Relaxed structures: BaO2

The crystal structure of BaO2 was changed from I4/mmm to rutile or anatase. The composition was held, and the atoms and the lattice relaxed within each structure's symmetry.

BaO2 (I4/mmm), relaxed in LDA (GPAW):
{"group": "I4/mmm", "cell": {"a": 3.754, "c": 6.685}, "sites": [["Ba", "2a", 0, 0, 0], ["O", "4e", 0, 0, 0.391]]}

BaO2 (I41/amd), unstable to distortion according to a learned potential, relaxed in PBEsol (Quantum ESPRESSO) (doubtful):
{"group": "I4_1/amd", "origin": 2, "cell": {"a": 4.523, "c": 14.33}, "sites": [["Ba", "4a", 0, 0.25, 0.875], ["O", "8e", 0, 0.25, 0.0416]]}

BaO2 (I41/amd), unstable to distortion according to a learned potential, relaxed in LDA (GPAW):
{"group": "I4_1/amd", "origin": 2, "cell": {"a": 4.441, "c": 14.176}, "sites": [["Ba", "4a", 0, 0.25, 0.875], ["O", "8e", 0, 0.25, 0.0422]]}
